Computed properties of Hf3Zr2CN4 (I4/mmm)

The starting structure is that of HfN (Fm-3m), with 2/5 of the Hf replaced by Zr and 1/5 of the N replaced by C in one ordered arrangement.

PBEsol: plane-wave DFT (our DFT code), gave the structure
PET-OMAD-S: machine-learned potential, relaxed for itself

Computing times, on virtual CPUs of a shared AMD EPYC server
Method | k-points | One run
PBEsol (our DFT code) | 9×9×9 | 39 s on 1 CPU
r2SCAN (VASP) | 9×9×9 | not given
r2SCAN-L (VASP) | 9×9×9 | not given
HSE06 (our DFT code) | 9×9×9 | 33 s on 16 CPUs
HSE12s (our DFT code) | 9×9×9 | 34 s on 16 CPUs
PET-OMAD-S | n/a | under 1 s on 1 CPU
One run is the wall time to compute the 10-atom cell from scratch, at fixed geometry with those k-points, plus any analysis of its bands, orbitals and charges, which differs between methods.

The formation energy's elemental references include diamond-cubic C. The density of states is a broadened average over interpolated bands, and can be 20% or more from the value at the Fermi level itself.

data_Hf3Zr2CN4
_symmetry_space_group_name_H-M 'I4/mmm'
_symmetry_Int_Tables_number 139
_cell_length_a 3.213
_cell_length_b 3.213
_cell_length_c 22.736
_cell_angle_alpha 90
_cell_angle_beta 90
_cell_angle_gamma 90
loop_
_atom_site_label
_atom_site_fract_x
_atom_site_fract_y
_atom_site_fract_z
C1 0 0 0
N1 0 0 0.3993
N2 0 0 0.2015
Zr1 0 0 0.1
Hf1 0 0 0.5
Hf2 0 0 0.3001

Property | PBEsol | PET-OMAD-S
Formation energy (eV/atom) | −1.738 | −1.788
Volume per atom (Å³) | 11.74 | 11.71
Bulk modulus (GPa) | 271 | 251
Density of states at E_F (states/eV per atom) | 0.28 | n/a
Shear modulus (GPa) | 175 | 152
Debye temperature from elasticity (K) | 576 | 537
Highest phonon at Γ (cm⁻¹) | 586 | 589

It has no band gap in PBEsol, and the states at the Fermi level are mainly Hf d and Zr d. It has none in HSE06 or HSE12s either.

At 0 K, PBEsol finds no imaginary vibration at the zone centre.